Relaxed structures: Mg6ZnO7

Biaxial strain was applied to Mg6ZnO7 in the (100) plane. Positive strain is tensile. Indices refer to the conventional cell of the ordered crystal (C2/m). On the cubic axes of the simpler crystal in which Mg and Zn aren't told apart, (100) is of the type {221}. The atoms and the rest of the lattice relaxed, so that the only stress is the imposed one.

Mg6ZnO7 (C2/m), -1% biaxial strain in the (100) plane, relaxed in PBEsol (VASP):
{"group": "C2/m", "cell": {"a": 9.936, "b": 2.955, "c": 8.858, "beta": 95.6}, "sites": [["Mg", "4i", 0.0722, 0.5, 0.2849], ["Mg", "4i", 0.1428, 0, 0.5701], ["Mg", "4i", 0.2122, 0.5, 0.8569], ["O", "2d", 0, 0.5, 0.5], ["O", "4i", 0.0712, 0, 0.7832], ["O", "4i", 0.1469, 0.5, 0.0733], ["O", "4i", 0.2147, 0, 0.3571], ["Zn", "2a", 0, 0, 0]]}

Mg6ZnO7 (C2/m), -0.5% biaxial strain in the (100) plane, relaxed in PBEsol (VASP):
{"group": "C2/m", "cell": {"a": 9.913, "b": 2.97, "c": 8.903, "beta": 95.68}, "sites": [["Mg", "4i", 0.0721, 0.5, 0.285], ["Mg", "4i", 0.1428, 0, 0.5701], ["Mg", "4i", 0.2122, 0.5, 0.8569], ["O", "2d", 0, 0.5, 0.5], ["O", "4i", 0.0713, 0, 0.7831], ["O", "4i", 0.1468, 0.5, 0.0732], ["O", "4i", 0.2146, 0, 0.3571], ["Zn", "2a", 0, 0, 0]]}

Mg6ZnO7 (C2/m), +0.5% biaxial strain in the (100) plane, relaxed in PBEsol (VASP):
{"group": "C2/m", "cell": {"a": 9.871, "b": 3.0, "c": 8.992, "beta": 95.82}, "sites": [["Mg", "4i", 0.072, 0.5, 0.2851], ["Mg", "4i", 0.1428, 0, 0.5701], ["Mg", "4i", 0.2123, 0.5, 0.8569], ["O", "2d", 0, 0.5, 0.5], ["O", "4i", 0.0714, 0, 0.7831], ["O", "4i", 0.1464, 0.5, 0.0731], ["O", "4i", 0.2145, 0, 0.3571], ["Zn", "2a", 0, 0, 0]]}

Mg6ZnO7 (C2/m), +1% biaxial strain in the (100) plane, relaxed in PBEsol (VASP):
{"group": "C2/m", "cell": {"a": 9.85, "b": 3.015, "c": 9.037, "beta": 95.89}, "sites": [["Mg", "4i", 0.072, 0.5, 0.2851], ["Mg", "4i", 0.1428, 0, 0.5701], ["Mg", "4i", 0.2124, 0.5, 0.857], ["O", "2d", 0, 0.5, 0.5], ["O", "4i", 0.0715, 0, 0.7831], ["O", "4i", 0.1463, 0.5, 0.073], ["O", "4i", 0.2145, 0, 0.3571], ["Zn", "2a", 0, 0, 0]]}

Mg6ZnO7 (C2/m), +1% biaxial strain in the (100) plane, other dimensions held, relaxed in PBEsol (VASP):
{"group": "C2/m", "cell": {"a": 9.893, "b": 3.015, "c": 9.037, "beta": 95.81}, "sites": [["Mg", "4i", 0.072, 0.5, 0.285], ["Mg", "4i", 0.1428, 0, 0.5701], ["Mg", "4i", 0.2123, 0.5, 0.857], ["O", "2d", 0, 0.5, 0.5], ["O", "4i", 0.0714, 0, 0.7831], ["O", "4i", 0.1463, 0.5, 0.0731], ["O", "4i", 0.2145, 0, 0.3571], ["Zn", "2a", 0, 0, 0]]}
